Relaxed structures: TaNbS3Se

In TaNbS3Se, one Nb atom in 4 was replaced by Al or Sb. All runs used one cell of 24 atoms, in which the atoms and the lattice relaxed.

Al substituting for Nb in TaNbS3Se (P3m1), 1 in 4, relaxed in PBE+D3(BJ) (GPAW):
{"group": "P3m1", "cell": {"a": 6.671, "c": 12.145}, "sites": [["Al", "1a", 0, 0, 0.2494], ["Nb", "3d", 0.0098, 0.5049, 0.2547], ["S", "1a", 0, 0, 0.6156], ["S", "1c", "2/3", "1/3", 0.129], ["S", "1c", "2/3", "1/3", 0.38], ["S", "3d", 0.1648, 0.3296, 0.3815], ["S", "3d", 0.1668, 0.3336, 0.1246], ["S", "3d", 0.5001, 0.0001, 0.6148], ["Se", "1a", 0, 0, 0.8837], ["Se", "3d", 0.5003, 0.0005, 0.8843], ["Ta", "1c", "2/3", "1/3", 0.7405], ["Ta", "3d", 0.1676, 0.3352, 0.7409]]}

Sb substituting for Nb in TaNbS3Se (P3m1), 1 in 4, relaxed in PBE+D3(BJ) (GPAW):
{"group": "P3m1", "cell": {"a": 6.765, "c": 12.127}, "sites": [["Nb", "3d", 0.0095, 0.5047, 0.2537], ["S", "1a", 0, 0, 0.6162], ["S", "1c", "2/3", "1/3", 0.1292], ["S", "1c", "2/3", "1/3", 0.3781], ["S", "3d", 0.0001, 0.5, 0.6162], ["S", "3d", 0.1772, 0.3544, 0.3853], ["S", "3d", 0.1781, 0.3561, 0.1212], ["Sb", "1a", 0, 0, 0.2523], ["Se", "1a", 0, 0, 0.8831], ["Se", "3d", 0.5003, 0.0007, 0.883], ["Ta", "1c", "2/3", "1/3", 0.7403], ["Ta", "3d", 0.1672, 0.3344, 0.7408]]}
